Relaxed structures: MnPtPdNi5

In MnPtPdNi5, every Pd atom was replaced by Co or Cu. Each began in the structure of MnPtPdNi5, and the atoms and the lattice relaxed within its symmetry.

MnPtCoNi5 (Pmmm), spin-polarized, relaxed in PBEsol (VASP):
{"group": "Pmmm", "cell": {"a": 3.581, "b": 5.0, "c": 5.03}, "sites": [["Co", "1c", 0, 0, 0.5], ["Mn", "1g", 0, 0.5, 0.5], ["Ni", "1e", 0, 0.5, 0], ["Ni", "4v", 0.5, 0.2525, 0.2554], ["Pt", "1a", 0, 0, 0]]}
